Relaxed structures: ReFe2Ni

In ReFe2Ni at 2.5 GPa, every Re atom was replaced by V, Mn or Ta. Each began in the structure of ReFe2Ni, and the atoms and the lattice relaxed at 2.5 GPa within its symmetry.

ReFe2Ni (P4/mmm), at 2.5 GPa, spin-polarized, relaxed in AM05 (VASP) (doubtful: it relaxed to a cell whose proportions differ from the given one's by over 8%):
{"group": "P4/mmm", "cell": {"a": 3.582, "c": 3.429}, "sites": [["Fe", "2e", 0, 0.5, 0.5], ["Ni", "1c", 0.5, 0.5, 0], ["Re", "1a", 0, 0, 0]]}

ReFe2Ni (P4/mmm), at 2.5 GPa, spin-polarized, relaxed in mBEEF (VASP) (doubtful):
{"group": "P4/mmm", "cell": {"a": 3.514, "c": 3.654}, "sites": [["Fe", "2e", 0, 0.5, 0.5], ["Ni", "1c", 0.5, 0.5, 0], ["Re", "1a", 0, 0, 0]]}

ReFe2Ni (P4/mmm), at 2.5 GPa, spin-polarized, relaxed in WC (SIESTA) (doubtful: it relaxed to a cell whose proportions differ from the given one's by over 8%):
{"group": "P4/mmm", "cell": {"a": 3.586, "c": 3.476}, "sites": [["Fe", "2e", 0, 0.5, 0.5], ["Ni", "1c", 0.5, 0.5, 0], ["Re", "1a", 0, 0, 0]]}

VFe2Ni (P4/mmm), at 2.5 GPa, spin-polarized, relaxed in r2SCAN (our DFT code) (doubtful):
{"group": "P4/mmm", "cell": {"a": 3.586, "c": 3.563}, "sites": [["Fe", "2e", 0, 0.5, 0.5], ["Ni", "1c", 0.5, 0.5, 0], ["V", "1a", 0, 0, 0]]}

VFe2Ni (P4/mmm), at 2.5 GPa, spin-polarized, relaxed in PBEsol (our DFT code) (doubtful):
{"group": "P4/mmm", "cell": {"a": 3.517, "c": 3.482}, "sites": [["Fe", "2e", 0, 0.5, 0.5], ["Ni", "1c", 0.5, 0.5, 0], ["V", "1a", 0, 0, 0]]}

VFe2Ni (P4/mmm), at 2.5 GPa, spin-polarized, relaxed in AM05 (VASP) (doubtful):
{"group": "P4/mmm", "cell": {"a": 3.515, "c": 3.476}, "sites": [["Fe", "2e", 0, 0.5, 0.5], ["Ni", "1c", 0.5, 0.5, 0], ["V", "1a", 0, 0, 0]]}

MnFe2Ni (P4/mmm), at 2.5 GPa, spin-polarized, relaxed in r2SCAN (our DFT code):
{"group": "P4/mmm", "cell": {"a": 3.527, "c": 3.886}, "sites": [["Fe", "2e", 0, 0.5, 0.5], ["Mn", "1a", 0, 0, 0], ["Ni", "1c", 0.5, 0.5, 0]]}

MnFe2Ni (P4/mmm), at 2.5 GPa, spin-polarized, relaxed in PBEsol (our DFT code) (doubtful):
{"group": "P4/mmm", "cell": {"a": 3.44, "c": 3.563}, "sites": [["Fe", "2e", 0, 0.5, 0.5], ["Mn", "1a", 0, 0, 0], ["Ni", "1c", 0.5, 0.5, 0]]}

MnFe2Ni (P4/mmm), at 2.5 GPa, spin-polarized, relaxed in AM05 (VASP) (doubtful):
{"group": "P4/mmm", "cell": {"a": 3.437, "c": 3.412}, "sites": [["Fe", "2e", 0, 0.5, 0.5], ["Mn", "1a", 0, 0, 0], ["Ni", "1c", 0.5, 0.5, 0]]}

MnFe2Ni (P4/mmm), at 2.5 GPa, spin-polarized, relaxed in HSEsol (our DFT code):
{"group": "P4/mmm", "cell": {"a": 3.529, "c": 3.948}, "sites": [["Fe", "2e", 0, 0.5, 0.5], ["Mn", "1a", 0, 0, 0], ["Ni", "1c", 0.5, 0.5, 0]]}

MnFe2Ni (P4/mmm), at 2.5 GPa, spin-polarized, relaxed in HSE06 (our DFT code):
{"group": "P4/mmm", "cell": {"a": 3.582, "c": 3.991}, "sites": [["Fe", "2e", 0, 0.5, 0.5], ["Mn", "1a", 0, 0, 0], ["Ni", "1c", 0.5, 0.5, 0]]}

TaFe2Ni (P4/mmm), at 2.5 GPa, spin-polarized, relaxed in r2SCAN (our DFT code):
{"group": "P4/mmm", "cell": {"a": 3.636, "c": 3.721}, "sites": [["Fe", "2e", 0, 0.5, 0.5], ["Ni", "1c", 0.5, 0.5, 0], ["Ta", "1a", 0, 0, 0]]}

TaFe2Ni (P4/mmm), at 2.5 GPa, spin-polarized, relaxed in PBEsol (our DFT code):
{"group": "P4/mmm", "cell": {"a": 3.622, "c": 3.624}, "sites": [["Fe", "2e", 0, 0.5, 0.5], ["Ni", "1c", 0.5, 0.5, 0], ["Ta", "1a", 0, 0, 0]]}

TaFe2Ni (P4/mmm), at 2.5 GPa, spin-polarized, relaxed in AM05 (VASP):
{"group": "P4/mmm", "cell": {"a": 3.619, "c": 3.615}, "sites": [["Fe", "2e", 0, 0.5, 0.5], ["Ni", "1c", 0.5, 0.5, 0], ["Ta", "1a", 0, 0, 0]]}

TaFe2Ni (P4/mmm), at 2.5 GPa, spin-polarized, relaxed in mBEEF (VASP):
{"group": "P4/mmm", "cell": {"a": 3.589, "c": 3.732}, "sites": [["Fe", "2e", 0, 0.5, 0.5], ["Ni", "1c", 0.5, 0.5, 0], ["Ta", "1a", 0, 0, 0]]}

TaFe2Ni (P4/mmm), at 2.5 GPa, spin-polarized, relaxed in WC (SIESTA):
{"group": "P4/mmm", "cell": {"a": 3.627, "c": 3.642}, "sites": [["Fe", "2e", 0, 0.5, 0.5], ["Ni", "1c", 0.5, 0.5, 0], ["Ta", "1a", 0, 0, 0]]}
